Relaxed structures: Cu8Ge

Films of Cu8Ge with (100) faces were cut to different thicknesses. Each has the bulk's composition, and bare surfaces. The in-plane lattice was held at the bulk's, and all atoms relaxed.

Cu8Ge (I4/mmm), relaxed in PBEsol:
{"group": "I4/mmm", "cell": {"a": 7.589, "c": 3.657}, "sites": [["Cu", "8h", 0.1682, 0.1682, 0.5], ["Cu", "8i", 0, 0.3353, 0], ["Ge", "2a", 0, 0, 0]]}

The (100) surface of Cu8Ge (I4/mmm), 3.8 Å film, relaxed in r2SCAN:
9
Lattice="7.6111 0 0 0 3.6783 0 0 0 15.5649" pbc="T T F"
Cu 0 0 6.601
Cu 2.503 0 6.595
Cu 5.108 0 6.595
Cu 1.238 1.839 7.782
Ge 3.806 1.839 7.782
Cu 6.373 1.839 7.782
Cu 0 0 8.964
Cu 2.503 0 8.97
Cu 5.108 0 8.97

The (100) surface of Cu8Ge (I4/mmm), 3.8 Å film, relaxed in PBEsol:
9
Lattice="7.5893 0 0 0 3.6566 0 0 0 15.5649" pbc="T T F"
Cu 0 0 6.599
Cu 2.497 0 6.593
Cu 5.092 0 6.593
Cu 1.236 1.828 7.782
Ge 3.795 1.828 7.782
Cu 6.353 1.828 7.782
Cu 0 0 8.966
Cu 2.497 0 8.972
Cu 5.092 0 8.972

The (100) surface of Cu8Ge (I4/mmm), 7.6 Å film, relaxed in r2SCAN:
18
Lattice="7.6111 0 0 0 3.6783 0 0 0 19.3776" pbc="T T F"
Cu 2.475 0 6.625
Cu 5.136 0 6.625
Cu 0 0 6.718
Ge 3.806 1.839 7.515
Cu 1.252 1.839 7.774
Cu 6.359 1.839 7.774
Cu 2.529 0 9.095
Cu 5.082 0 9.095
Cu 0 0 9.171
Cu 3.806 1.839 10.207
Cu 1.276 1.839 10.283
Cu 6.335 1.839 10.283
Cu 2.553 0 11.604
Cu 5.058 0 11.604
Ge 0 0 11.863
Cu 3.806 1.839 12.66
Cu 1.33 1.839 12.752
Cu 6.281 1.839 12.752

The (100) surface of Cu8Ge (I4/mmm), 7.6 Å film, relaxed in PBEsol:
18
Lattice="7.5893 0 0 0 3.6566 0 0 0 19.3776" pbc="T T F"
Cu 2.472 0 6.63
Cu 5.117 0 6.63
Cu 0 0 6.712
Ge 3.795 1.828 7.543
Cu 1.248 1.828 7.777
Cu 6.341 1.828 7.777
Cu 2.522 0 9.097
Cu 5.067 0 9.097
Cu 0 0 9.162
Cu 3.795 1.828 10.216
Cu 1.272 1.828 10.28
Cu 6.317 1.828 10.28
Cu 2.547 0 11.6
Cu 5.043 0 11.6
Ge 0 0 11.835
Cu 1.323 1.828 12.748
Cu 3.795 1.828 12.666
Cu 6.267 1.828 12.748

The (100) surface of Cu8Ge (I4/mmm), 11.4 Å film, relaxed in r2SCAN:
27
Lattice="7.6111 0 0 0 3.6783 0 0 0 23.1903" pbc="T T F"
Cu 2.491 0 6.628
Cu 5.12 0 6.628
Cu 0 0 6.662
Ge 3.806 1.839 7.55
Cu 1.252 1.839 7.761
Cu 6.359 1.839 7.761
Cu 0 0 9.073
Cu 2.542 0 9.103
Cu 5.069 0 9.103
Cu 1.284 1.839 10.312
Cu 3.806 1.839 10.304
Cu 6.327 1.839 10.312
Ge 0 0 11.595
Cu 2.56 0 11.595
Cu 5.051 0 11.595
Cu 1.284 1.839 12.878
Cu 3.806 1.839 12.886
Cu 6.327 1.839 12.878
Cu 0 0 14.117
Cu 2.542 0 14.087
Cu 5.069 0 14.087
Cu 1.252 1.839 15.429
Cu 6.359 1.839 15.429
Ge 3.806 1.839 15.64
Cu 0 0 16.528
Cu 2.491 0 16.562
Cu 5.12 0 16.562

The (100) surface of Cu8Ge (I4/mmm), 11.4 Å film, relaxed in PBEsol:
27
Lattice="7.5893 0 0 0 3.6566 0 0 0 23.1903" pbc="T T F"
Cu 2.487 0 6.637
Cu 5.102 0 6.637
Cu 0 0 6.671
Ge 3.795 1.828 7.583
Cu 1.249 1.828 7.773
Cu 6.341 1.828 7.773
Cu 0 0 9.081
Cu 2.533 0 9.109
Cu 5.056 0 9.109
Cu 1.281 1.828 10.315
Cu 3.795 1.828 10.308
Cu 6.308 1.828 10.315
Ge 0 0 11.595
Cu 2.552 0 11.595
Cu 5.037 0 11.595
Cu 1.281 1.828 12.875
Cu 3.795 1.828 12.882
Cu 6.308 1.828 12.875
Cu 0 0 14.109
Cu 2.533 0 14.081
Cu 5.056 0 14.081
Cu 1.249 1.828 15.417
Cu 6.341 1.828 15.417
Ge 3.795 1.828 15.607
Cu 0 0 16.519
Cu 2.487 0 16.554
Cu 5.102 0 16.554

The (100) surface of Cu8Ge (I4/mmm), 15.3 Å film, relaxed in r2SCAN:
36
Lattice="7.6111 0 0 0 3.6783 0 0 0 27.003" pbc="T T F"
Cu 2.486 0 6.634
Cu 5.125 0 6.634
Cu 0 0 6.686
Ge 3.806 1.839 7.542
Cu 1.253 1.839 7.784
Cu 6.358 1.839 7.784
Cu 0 0 9.1
Cu 2.534 0 9.1
Cu 5.077 0 9.1
Cu 1.282 1.839 10.325
Cu 3.806 1.839 10.255
Cu 6.329 1.839 10.325
Ge 0 0 11.649
Cu 2.555 0 11.589
Cu 5.056 0 11.589
Cu 3.806 1.839 12.794
Cu 1.277 1.839 12.884
Cu 6.334 1.839 12.884
Cu 2.529 0 14.119
Cu 5.082 0 14.119
Cu 0 0 14.209
Cu 1.25 1.839 15.414
Ge 3.806 1.839 15.354
Cu 6.361 1.839 15.414
Cu 0 0 16.748
Cu 2.524 0 16.677
Cu 5.087 0 16.677
Cu 1.272 1.839 17.903
Cu 3.806 1.839 17.903
Cu 6.339 1.839 17.903
Cu 2.553 0 19.219
Cu 5.058 0 19.219
Ge 0 0 19.461
Cu 3.806 1.839 20.317
Cu 1.32 1.839 20.369
Cu 6.291 1.839 20.369

The (100) surface of Cu8Ge (I4/mmm), 15.3 Å film, relaxed in PBEsol:
36
Lattice="7.5893 0 0 0 3.6566 0 0 0 27.003" pbc="T T F"
Cu 0 0 6.696
Cu 2.481 0 6.65
Cu 5.108 0 6.65
Ge 3.795 1.828 7.58
Cu 1.249 1.828 7.8
Cu 6.34 1.828 7.8
Cu 0 0 9.108
Cu 2.527 0 9.114
Cu 5.063 0 9.114
Cu 1.279 1.828 10.332
Cu 3.795 1.828 10.273
Cu 6.31 1.828 10.332
Ge 0 0 11.646
Cu 2.547 0 11.598
Cu 5.042 0 11.598
Cu 3.795 1.828 12.805
Cu 1.274 1.828 12.884
Cu 6.316 1.828 12.884
Cu 2.521 0 14.119
Cu 5.068 0 14.119
Cu 0 0 14.198
Cu 1.247 1.828 15.405
Ge 3.795 1.828 15.357
Cu 6.342 1.828 15.405
Cu 0 0 16.73
Cu 2.516 0 16.671
Cu 5.074 0 16.671
Cu 1.268 1.828 17.888
Cu 3.795 1.828 17.895
Cu 6.321 1.828 17.888
Cu 2.545 0 19.203
Cu 5.044 0 19.203
Ge 0 0 19.423
Cu 3.795 1.828 20.307
Cu 1.313 1.828 20.353
Cu 6.276 1.828 20.353
